Computed properties of LiMgZnMn3O8 (R3m)

LiMgZnMn3O8 was modelled from LiMg2Mn3O8 (R3m) by replacing 50% of the Mg by Zn in an ordered pattern.

Method
VASP relaxed the cell in PBEsol, with PBE PAW potentials (Li_sv, O, Mg, Mn_pv, Zn), a 520 eV cutoff, Gaussian smearing of 0.1 eV. A copy was also relaxed with the machine-learned potential MACE-MPA-0.

Computing times, on virtual CPUs of a shared server
Method | k-points | One run
PBEsol (VASP) | 7×7×7 | 3.5 min on 6 CPUs
MACE-MPA-0 | n/a | under 1 s on 1 CPU
One run is the wall time to compute the 14-atom cell from scratch, at fixed geometry with those k-points, plus any analysis of its bands, orbitals and charges, which differs between methods.

A machine-learned potential finds that this structure, once disturbed, distorts and gains at least 12 meV per atom. PBEsol often misses the gap of magnetic compounds like this one. The formation energy's elemental references include antiferromagnetic fcc Mn. Bulk LiMgZnMn3O8 was computed with parallel spins. At its relaxed geometry under PBEsol, one antiparallel start ends about 40 meV per magnetic atom higher, and no other order was tried.

Properties
Formation energy (eV/atom): PBEsol gives −1.987
Spin moment per atom (μB): PBEsol gives 0.57
Volume per atom (Å³): PBEsol gives 9.78, MACE-MPA-0 gives 10.60
Bulk modulus (GPa): MACE-MPA-0 gives 144

It has no band gap in PBEsol, and the states at the Fermi level are mainly Mn d.

Stability
At 0 K, MACE-MPA-0 finds no imaginary vibration at the zone centre.

Structure
The crystal is trigonal (R3m). Its primitive cell in fractional coordinates:
a, b, c = 5.852, 5.852, 5.852 Å; α, β, γ = 58.53°, 58.53°, 58.53°
Li 0.1185 0.1185 0.1185
O 0.7391 0.7391 0.7391
O 0.7451 0.7451 0.2893
O 0.7451 0.2893 0.7451
O 0.2893 0.7451 0.7451
O 0.253 0.7115 0.253
O 0.7115 0.253 0.253
O 0.253 0.253 0.7115
O 0.2634 0.2634 0.2634
Zn 0.879 0.879 0.879
Mg 0.4996 0.4996 0.4996
Mn 0.0063 0.4985 0.4985
Mn 0.4985 0.0063 0.4985
Mn 0.4985 0.4985 0.0063